Relaxed structures: MnWV4

In MnWV4, every Mn atom was replaced by Zr, Nb or Mo. Each began in the structure of MnWV4, and the atoms and the lattice relaxed within its symmetry.

MnWV4 (F-43m), spin-polarized, relaxed in OFR2 (VASP):
{"group": "F-43m", "cell": {"a": 6.885}, "sites": [["Mn", "4b", 0, 0, 0.5], ["V", "16e", 0.1245, 0.1245, 0.8755], ["W", "4c", 0.25, 0.25, 0.25]]}

NbWV4 (F-43m), relaxed in OFR2 (VASP):
{"group": "F-43m", "cell": {"a": 7.015}, "sites": [["Nb", "4b", 0, 0, 0.5], ["V", "16e", 0.125, 0.125, 0.875], ["W", "4c", 0.25, 0.25, 0.25]]}

MoWV4 (F-43m), relaxed in PBEsol (our DFT code):
{"group": "F-43m", "cell": {"a": 6.926}, "sites": [["Mo", "4b", 0, 0, 0.5], ["V", "16e", 0.125, 0.125, 0.875], ["W", "4c", 0.25, 0.25, 0.25]]}

MoWV4 (F-43m), relaxed in OFR2 (VASP):
{"group": "F-43m", "cell": {"a": 6.945}, "sites": [["Mo", "4b", 0, 0, 0.5], ["V", "16e", 0.125, 0.125, 0.875], ["W", "4c", 0.25, 0.25, 0.25]]}

MoWV4 (F-43m), relaxed in HISS (our DFT code):
{"group": "F-43m", "cell": {"a": 6.909}, "sites": [["Mo", "4b", 0, 0, 0.5], ["V", "16e", 0.125, 0.125, 0.875], ["W", "4c", 0.25, 0.25, 0.25]]}

MoWV4 (F-43m), relaxed in HSE06 (our DFT code):
{"group": "F-43m", "cell": {"a": 6.936}, "sites": [["Mo", "4b", 0, 0, 0.5], ["V", "16e", 0.125, 0.125, 0.875], ["W", "4c", 0.25, 0.25, 0.25]]}

NbWV4 (F-43m), held on the lattice of MnWV4, relaxed in r2SCAN (our DFT code):
{"group": "F-43m", "cell": {"a": 6.935}, "sites": [["Nb", "4b", 0, 0, 0.5], ["V", "16e", 0.125, 0.125, 0.875], ["W", "4c", 0.25, 0.25, 0.25]]}

NbWV4 (F-43m), held on the lattice of MnWV4, relaxed in PBEsol (our DFT code):
{"group": "F-43m", "cell": {"a": 6.844}, "sites": [["Nb", "4b", 0, 0, 0.5], ["V", "16e", 0.1249, 0.1249, 0.8751], ["W", "4c", 0.25, 0.25, 0.25]]}

NbWV4 (F-43m), held on the lattice of MnWV4, relaxed in OFR2 (VASP):
{"group": "F-43m", "cell": {"a": 6.885}, "sites": [["Nb", "4b", 0, 0, 0.5], ["V", "16e", 0.125, 0.125, 0.875], ["W", "4c", 0.25, 0.25, 0.25]]}

NbWV4 (F-43m), held on the lattice of MnWV4, relaxed in HSE06 (our DFT code):
{"group": "F-43m", "cell": {"a": 6.948}, "sites": [["Nb", "4b", 0, 0, 0.5], ["V", "16e", 0.1251, 0.1251, 0.8749], ["W", "4c", 0.25, 0.25, 0.25]]}
